Relaxed structures: Ga3Al4P6As

One point defect at a time was put into Ga3Al4P6As: Ga-on-Al antisite (site 3 of 4); Ga vacancy (next to 3 As and 1 P); Cu interstitial. The perfect cell has 56 atoms. Its lattice was held, and the atoms relaxed.

Ga3Al4P6As (R3m), relaxed in r2SCAN+rVV10:
{"group": "R3m", "cell": {"a": 3.88, "c": 66.46}, "sites": [["Al", "3a", 0, 0, 0.1435], ["Al", "3a", 0, 0, 0.2854], ["Al", "3a", 0, 0, 0.8576], ["Al", "3a", 0, 0, 0.9994], ["As", "3a", 0, 0, 0.3929], ["Ga", "3a", 0, 0, 0.4296], ["Ga", "3a", 0, 0, 0.5714], ["Ga", "3a", 0, 0, 0.7132], ["P", "3a", 0, 0, 0.1079], ["P", "3a", 0, 0, 0.2498], ["P", "3a", 0, 0, 0.5359], ["P", "3a", 0, 0, 0.6777], ["P", "3a", 0, 0, 0.8219], ["P", "3a", 0, 0, 0.9638]]}

A neutral Ga-on-Al antisite (site 3 of 4) in Ga3Al4P6As (R3m), 56-atom cell, relaxed in r2SCAN:
{"group": "R3m", "cell": {"a": 7.777, "c": 66.633}, "sites": [["Al", "3a", 0, 0, 0.0006], ["Al", "3a", 0, 0, 0.7147], ["Al", "3a", 0, 0, 0.8565], ["Al", "9b", 0, 0.5, 0.7146], ["Al", "9b", 0.0001, 0.5, 0.8564], ["Al", "9b", 0.0003, 0.5002, 0.1425], ["Al", "9b", 0.1667, 0.3334, 0.3339], ["As", "3a", 0, 0, 0.607], ["As", "9b", 0.1667, 0.3334, 0.9404], ["Ga", "3a", 0, 0, 0.1424], ["Ga", "3a", 0, 0, 0.2868], ["Ga", "3a", 0, 0, 0.4286], ["Ga", "3a", 0, 0, 0.5703], ["Ga", "9b", 0, 0.5, 0.2868], ["Ga", "9b", 0.1667, 0.3333, 0.9037], ["Ga", "9b", 0.1668, 0.3336, 0.762], ["P", "3a", 0, 0, 0.0363], ["P", "3a", 0, 0, 0.1781], ["P", "3a", 0, 0, 0.3223], ["P", "3a", 0, 0, 0.4641], ["P", "3a", 0, 0, 0.7503], ["P", "3a", 0, 0, 0.892], ["P", "9b", 0, 0.5, 0.3223], ["P", "9b", 0.0001, 0.5, 0.7502], ["P", "9b", 0.0001, 0.5, 0.4641], ["P", "9b", 0.0002, 0.5001, 0.892], ["P", "9b", 0.1667, 0.3333, 0.5114], ["P", "9b", 0.1667, 0.3334, 0.3696]]}

A neutral Ga-on-Al antisite (site 3 of 4) in Ga3Al4P6As (R3m), 56-atom cell, relaxed in PBEsol:
{"group": "R3m", "cell": {"a": 7.766, "c": 66.467}, "sites": [["Al", "3a", 0, 0, 0.1435], ["Al", "3a", 0, 0, 0.2853], ["Al", "3a", 0, 0, 0.9994], ["Al", "9b", 0.0001, 0.5, 0.9994], ["Al", "9b", 0.1667, 0.3334, 0.6187], ["Al", "9b", 0.1668, 0.3335, 0.4769], ["Al", "9b", 0.1668, 0.3336, 0.1909], ["As", "3a", 0, 0, 0.393], ["As", "9b", 0, 0.5, 0.393], ["Ga", "3a", 0, 0, 0.4297], ["Ga", "3a", 0, 0, 0.5714], ["Ga", "3a", 0, 0, 0.7132], ["Ga", "3a", 0, 0, 0.8576], ["Ga", "9b", 0, 0.5, 0.4297], ["Ga", "9b", 0.0003, 0.5001, 0.5714], ["Ga", "9b", 0.1667, 0.3334, 0.0465], ["P", "3a", 0, 0, 0.1079], ["P", "3a", 0, 0, 0.2497], ["P", "3a", 0, 0, 0.5359], ["P", "3a", 0, 0, 0.6777], ["P", "3a", 0, 0, 0.822], ["P", "3a", 0, 0, 0.9637], ["P", "9b", 0, 0.5, 0.8219], ["P", "9b", 0.0001, 0.5, 0.9637], ["P", "9b", 0.0003, 0.5001, 0.5359], ["P", "9b", 0.1667, 0.3334, 0.011], ["P", "9b", 0.1667, 0.3334, 0.5831], ["P", "9b", 0.1668, 0.3335, 0.4413]]}

A neutral Ga-on-Al antisite (site 3 of 4) in Ga3Al4P6As (R3m), 56-atom cell, relaxed in r2SCAN+rVV10:
{"group": "R3m", "cell": {"a": 7.76, "c": 66.46}, "sites": [["Al", "3a", 0, 0, 0.0006], ["Al", "3a", 0, 0, 0.7147], ["Al", "3a", 0, 0, 0.8565], ["Al", "9b", 0, 0.5, 0.7146], ["Al", "9b", 0.0001, 0.5001, 0.8565], ["Al", "9b", 0.0003, 0.5002, 0.1425], ["Al", "9b", 0.1667, 0.3334, 0.3339], ["As", "3a", 0, 0, 0.607], ["As", "9b", 0.1667, 0.3334, 0.9404], ["Ga", "3a", 0, 0, 0.1424], ["Ga", "3a", 0, 0, 0.2868], ["Ga", "3a", 0, 0, 0.4286], ["Ga", "3a", 0, 0, 0.5703], ["Ga", "9b", 0.0001, 0.5, 0.2868], ["Ga", "9b", 0.1667, 0.3334, 0.9037], ["Ga", "9b", 0.1668, 0.3336, 0.762], ["P", "3a", 0, 0, 0.0362], ["P", "3a", 0, 0, 0.1781], ["P", "3a", 0, 0, 0.3223], ["P", "3a", 0, 0, 0.4641], ["P", "3a", 0, 0, 0.7503], ["P", "3a", 0, 0, 0.8921], ["P", "9b", 0, 0.5, 0.3222], ["P", "9b", 0.0001, 0.5, 0.7502], ["P", "9b", 0.0002, 0.5001, 0.8921], ["P", "9b", 0.1667, 0.3334, 0.5114], ["P", "9b", 0.1667, 0.3334, 0.7975], ["P", "9b", 0.1667, 0.3334, 0.3696]]}

A neutral Ga vacancy (next to 3 As and 1 P) in Ga3Al4P6As (R3m), 56-atom cell, spin-polarized, relaxed in r2SCAN:
{"group": "R3m", "cell": {"a": 7.777, "c": 66.633}, "sites": [["Al", "3a", 0, 0, 0.0005], ["Al", "3a", 0, 0, 0.1424], ["Al", "3a", 0, 0, 0.7143], ["Al", "3a", 0, 0, 0.8568], ["Al", "9b", 0.0003, 0.5002, 0.8566], ["Al", "9b", 0.1667, 0.3334, 0.0478], ["Al", "9b", 0.1668, 0.3336, 0.4758], ["Al", "9b", 0.1674, 0.3348, 0.3334], ["As", "3a", 0, 0, 0.607], ["As", "9b", 0.1777, 0.3554, 0.9411], ["Ga", "3a", 0, 0, 0.4286], ["Ga", "3a", 0, 0, 0.5702], ["Ga", "9b", 0.1667, 0.3333, 0.7618], ["Ga", "9b", 0.1672, 0.3344, 0.9044], ["Ga", "9b", 0.1678, 0.3357, 0.6199], ["P", "3a", 0, 0, 0.0361], ["P", "3a", 0, 0, 0.178], ["P", "3a", 0, 0, 0.323], ["P", "3a", 0, 0, 0.4641], ["P", "3a", 0, 0, 0.75], ["P", "3a", 0, 0, 0.8925], ["P", "9b", 0.0002, 0.5001, 0.464], ["P", "9b", 0.0005, 0.5002, 0.036], ["P", "9b", 0.0008, 0.5004, 0.8921], ["P", "9b", 0.1668, 0.3336, 0.0834], ["P", "9b", 0.1668, 0.3336, 0.5115], ["P", "9b", 0.1669, 0.3339, 0.6554]]}

A neutral Ga vacancy (next to 3 As and 1 P) in Ga3Al4P6As (R3m), 56-atom cell, spin-polarized, relaxed in PBEsol:
{"group": "R3m", "cell": {"a": 7.766, "c": 66.467}, "sites": [["Al", "3a", 0, 0, 0.1424], ["Al", "3a", 0, 0, 0.2863], ["Al", "3a", 0, 0, 0.8577], ["Al", "3a", 0, 0, 0.9997], ["Al", "9b", 0.0007, 0.5004, 0.2858], ["Al", "9b", 0.0007, 0.5004, 0.8573], ["Al", "9b", 0.167, 0.334, 0.4765], ["Al", "9b", 0.1689, 0.3377, 0.3339], ["As", "3a", 0, 0, 0.3927], ["As", "9b", 0.0409, 0.5205, 0.3913], ["Ga", "3a", 0, 0, 0.4295], ["Ga", "3a", 0, 0, 0.5714], ["Ga", "9b", 0.0031, 0.5015, 0.4283], ["Ga", "9b", 0.0075, 0.5038, 0.7137], ["Ga", "9b", 0.1669, 0.3338, 0.905], ["P", "3a", 0, 0, 0.1064], ["P", "3a", 0, 0, 0.2504], ["P", "3a", 0, 0, 0.5357], ["P", "3a", 0, 0, 0.6799], ["P", "3a", 0, 0, 0.8219], ["P", "3a", 0, 0, 0.9639], ["P", "9b", 0.0004, 0.5002, 0.6781], ["P", "9b", 0.0007, 0.5004, 0.25], ["P", "9b", 0.0012, 0.5006, 0.8215], ["P", "9b", 0.1669, 0.3339, 0.8694], ["P", "9b", 0.1673, 0.3345, 0.4409], ["P", "9b", 0.1675, 0.3351, 0.2978]]}

A neutral Ga vacancy (next to 3 As and 1 P) in Ga3Al4P6As (R3m), 56-atom cell, spin-polarized, relaxed in r2SCAN+rVV10:
{"group": "R3m", "cell": {"a": 7.76, "c": 66.46}, "sites": [["Al", "3a", 0, 0, 0.0004], ["Al", "3a", 0, 0, 0.1424], ["Al", "3a", 0, 0, 0.7142], ["Al", "3a", 0, 0, 0.857], ["Al", "9b", 0.0004, 0.5002, 0.8566], ["Al", "9b", 0.1668, 0.3336, 0.0477], ["Al", "9b", 0.1669, 0.3337, 0.4759], ["Al", "9b", 0.1669, 0.3338, 0.3333], ["As", "3a", 0, 0, 0.607], ["As", "9b", 0.1795, 0.3591, 0.9413], ["Ga", "3a", 0, 0, 0.4286], ["Ga", "3a", 0, 0, 0.5703], ["Ga", "9b", 0.0001, 0.5001, 0.4284], ["Ga", "9b", 0.1675, 0.335, 0.9046], ["Ga", "9b", 0.1682, 0.3364, 0.6198], ["P", "3a", 0, 0, 0.0361], ["P", "3a", 0, 0, 0.1781], ["P", "3a", 0, 0, 0.3223], ["P", "3a", 0, 0, 0.4642], ["P", "3a", 0, 0, 0.7499], ["P", "3a", 0, 0, 0.8928], ["P", "9b", 0.0003, 0.5001, 0.464], ["P", "9b", 0.0008, 0.5004, 0.0358], ["P", "9b", 0.0009, 0.5004, 0.8922], ["P", "9b", 0.1669, 0.3337, 0.0834], ["P", "9b", 0.1669, 0.3339, 0.5116], ["P", "9b", 0.167, 0.3339, 0.6553]]}

A neutral Cu interstitial in Ga3Al4P6As (R3m), 56-atom cell, relaxed in r2SCAN:
{"group": "R3m", "cell": {"a": 7.777, "c": 66.633}, "sites": [["Al", "3a", 0, 0, 0.1398], ["Al", "3a", 0, 0, 0.712], ["Al", "3a", 0, 0, 0.8548], ["Al", "3a", 0, 0, 0.998], ["Al", "9b", 0.0047, 0.5024, 0.8543], ["Al", "9b", 0.1667, 0.3333, 0.0453], ["Al", "9b", 0.1668, 0.3336, 0.3315], ["Al", "9b", 0.1688, 0.3377, 0.4728], ["As", "3a", 0, 0, 0.6046], ["As", "9b", 0.1668, 0.3336, 0.938], ["Cu", "3a", 0, 0, 0.4976], ["Ga", "3a", 0, 0, 0.2845], ["Ga", "3a", 0, 0, 0.425], ["Ga", "3a", 0, 0, 0.568], ["Ga", "9b", 0.0001, 0.5, 0.2844], ["Ga", "9b", 0.0006, 0.5003, 0.4259], ["Ga", "9b", 0.1671, 0.3341, 0.9014], ["P", "3a", 0, 0, 0.0337], ["P", "3a", 0, 0, 0.1753], ["P", "3a", 0, 0, 0.3199], ["P", "3a", 0, 0, 0.4614], ["P", "3a", 0, 0, 0.7476], ["P", "3a", 0, 0, 0.89], ["P", "9b", 0.0001, 0.5, 0.3198], ["P", "9b", 0.0013, 0.5006, 0.7475], ["P", "9b", 0.1667, 0.3334, 0.3671], ["P", "9b", 0.1668, 0.3335, 0.223], ["P", "9b", 0.1674, 0.3347, 0.7948], ["P", "9b", 0.168, 0.336, 0.5089]]}

A neutral Cu interstitial in Ga3Al4P6As (R3m), 56-atom cell, relaxed in PBEsol:
{"group": "R3m", "cell": {"a": 7.766, "c": 66.467}, "sites": [["Al", "3a", 0, 0, 0.0019], ["Al", "3a", 0, 0, 0.1452], ["Al", "3a", 0, 0, 0.288], ["Al", "3a", 0, 0, 0.8603], ["Al", "9b", 0.0001, 0.5, 0.288], ["Al", "9b", 0.0004, 0.5002, 0.0018], ["Al", "9b", 0.004, 0.502, 0.8606], ["Al", "9b", 0.1689, 0.3378, 0.4791], ["As", "3a", 0, 0, 0.3954], ["As", "9b", 0.0004, 0.5002, 0.3953], ["Cu", "3a", 0, 0, 0.5025], ["Ga", "3a", 0, 0, 0.432], ["Ga", "3a", 0, 0, 0.5751], ["Ga", "3a", 0, 0, 0.7154], ["Ga", "9b", 0.001, 0.5005, 0.432], ["Ga", "9b", 0.1667, 0.3333, 0.0489], ["Ga", "9b", 0.167, 0.3341, 0.9075], ["P", "3a", 0, 0, 0.1099], ["P", "3a", 0, 0, 0.2524], ["P", "3a", 0, 0, 0.5387], ["P", "3a", 0, 0, 0.68], ["P", "3a", 0, 0, 0.8247], ["P", "3a", 0, 0, 0.9663], ["P", "9b", 0, 0.5, 0.9662], ["P", "9b", 0.0004, 0.5002, 0.1103], ["P", "9b", 0.0015, 0.5008, 0.5386], ["P", "9b", 0.0026, 0.5013, 0.8244], ["P", "9b", 0.1667, 0.3334, 0.0135], ["P", "9b", 0.1674, 0.3349, 0.5857]]}

A neutral Cu interstitial in Ga3Al4P6As (R3m), 56-atom cell, relaxed in r2SCAN+rVV10:
{"group": "R3m", "cell": {"a": 7.76, "c": 66.46}, "sites": [["Al", "3a", 0, 0, 0.1398], ["Al", "3a", 0, 0, 0.712], ["Al", "3a", 0, 0, 0.8548], ["Al", "3a", 0, 0, 0.998], ["Al", "9b", 0.0047, 0.5024, 0.8544], ["Al", "9b", 0.1667, 0.3334, 0.0453], ["Al", "9b", 0.1668, 0.3337, 0.3314], ["Al", "9b", 0.1689, 0.3377, 0.4728], ["As", "3a", 0, 0, 0.6046], ["As", "9b", 0.1668, 0.3336, 0.938], ["Cu", "3a", 0, 0, 0.4976], ["Ga", "3a", 0, 0, 0.2845], ["Ga", "3a", 0, 0, 0.425], ["Ga", "3a", 0, 0, 0.568], ["Ga", "9b", 0.0001, 0.5, 0.2844], ["Ga", "9b", 0.0006, 0.5003, 0.4259], ["Ga", "9b", 0.1671, 0.3342, 0.9014], ["P", "3a", 0, 0, 0.0337], ["P", "3a", 0, 0, 0.1753], ["P", "3a", 0, 0, 0.3199], ["P", "3a", 0, 0, 0.4613], ["P", "3a", 0, 0, 0.7476], ["P", "3a", 0, 0, 0.8901], ["P", "9b", 0, 0.5, 0.3198], ["P", "9b", 0.0013, 0.5007, 0.7476], ["P", "9b", 0.1667, 0.3334, 0.3671], ["P", "9b", 0.1668, 0.3336, 0.2231], ["P", "9b", 0.1674, 0.3348, 0.7948], ["P", "9b", 0.1681, 0.3362, 0.5089]]}
